Relaxed structures: Ca2InBi5

One point defect at a time was put into Ca2InBi5: Bi vacancy (next to 8 Bi and 4 Ca); In-on-Bi antisite (next to 8 Bi and 4 Ca). The perfect cell has 32 atoms. Its lattice was held, and the atoms relaxed.

Ca2InBi5 (I4/mmm), relaxed in r2SCAN+SOC:
{"group": "I4/mmm", "cell": {"a": 7.269, "c": 9.227}, "sites": [["Bi", "2b", 0, 0, 0.5], ["Bi", "8f", 0.25, 0.25, 0.25], ["Ca", "4c", 0, 0.5, 0], ["In", "2a", 0, 0, 0]]}

A neutral Bi vacancy (next to 8 Bi and 4 Ca) in Ca2InBi5 (I4/mmm), 32-atom cell, relaxed in r2SCAN:
{"group": "I4/mmm", "cell": {"a": 10.119, "c": 18.806}, "sites": [["Bi", "2a", 0, 0, 0], ["Bi", "4d", 0, 0.5, 0.25], ["Bi", "16n", 0, 0.2324, 0.3777], ["Bi", "16n", 0, 0.2591, 0.1251], ["Ca", "8f", 0.25, 0.25, 0.25], ["Ca", "8h", 0.2498, 0.2498, 0], ["In", "4c", 0, 0.5, 0], ["In", "4e", 0, 0, 0.2416]]}

A neutral Bi vacancy (next to 8 Bi and 4 Ca) in Ca2InBi5 (I4/mmm), 32-atom cell, relaxed in PBEsol:
{"group": "I4/mmm", "cell": {"a": 9.951, "c": 18.773}, "sites": [["Bi", "2a", 0, 0, 0], ["Bi", "4d", 0, 0.5, 0.25], ["Bi", "16n", 0, 0.2379, 0.3776], ["Bi", "16n", 0, 0.2556, 0.1248], ["Ca", "8f", 0.25, 0.25, 0.25], ["Ca", "8h", 0.2498, 0.2498, 0.5], ["In", "4c", 0, 0.5, 0], ["In", "4e", 0, 0, 0.2457]]}

A neutral In-on-Bi antisite (next to 8 Bi and 4 Ca) in Ca2InBi5 (I4/mmm), 32-atom cell, relaxed in r2SCAN:
{"group": "I4/mmm", "cell": {"a": 10.119, "c": 18.806}, "sites": [["Bi", "2a", 0, 0, 0], ["Bi", "4d", 0, 0.5, 0.25], ["Bi", "16n", 0, 0.2445, 0.3776], ["Bi", "16n", 0, 0.2531, 0.1257], ["Ca", "8f", 0.25, 0.25, 0.25], ["Ca", "8h", 0.247, 0.247, 0], ["In", "2b", 0, 0, 0.5], ["In", "4c", 0, 0.5, 0], ["In", "4e", 0, 0, 0.247]]}

A neutral In-on-Bi antisite (next to 8 Bi and 4 Ca) in Ca2InBi5 (I4/mmm), 32-atom cell, relaxed in PBEsol:
{"group": "I4/mmm", "cell": {"a": 9.951, "c": 18.773}, "sites": [["Bi", "2a", 0, 0, 0], ["Bi", "4d", 0, 0.5, 0.25], ["Bi", "16n", 0, 0.2461, 0.3772], ["Bi", "16n", 0, 0.2517, 0.1255], ["Ca", "8f", 0.25, 0.25, 0.25], ["Ca", "8h", 0.2477, 0.2477, 0], ["In", "2b", 0, 0, 0.5], ["In", "4c", 0, 0.5, 0], ["In", "4e", 0, 0, 0.2485]]}

A neutral In-on-Bi antisite (next to 8 Bi and 4 Ca) in Ca2InBi5 (I4/mmm), 32-atom cell, relaxed in r2SCAN+SOC:
{"group": "I4/mmm", "cell": {"a": 10.28, "c": 18.453}, "sites": [["Bi", "2a", 0, 0, 0], ["Bi", "4d", 0, 0.5, 0.25], ["Bi", "16n", 0, 0.2437, 0.3788], ["Bi", "16n", 0, 0.2531, 0.1262], ["Ca", "8f", 0.25, 0.25, 0.25], ["Ca", "8h", 0.2453, 0.2453, 0], ["In", "2b", 0, 0, 0.5], ["In", "4c", 0, 0.5, 0], ["In", "4e", 0, 0, 0.248]]}
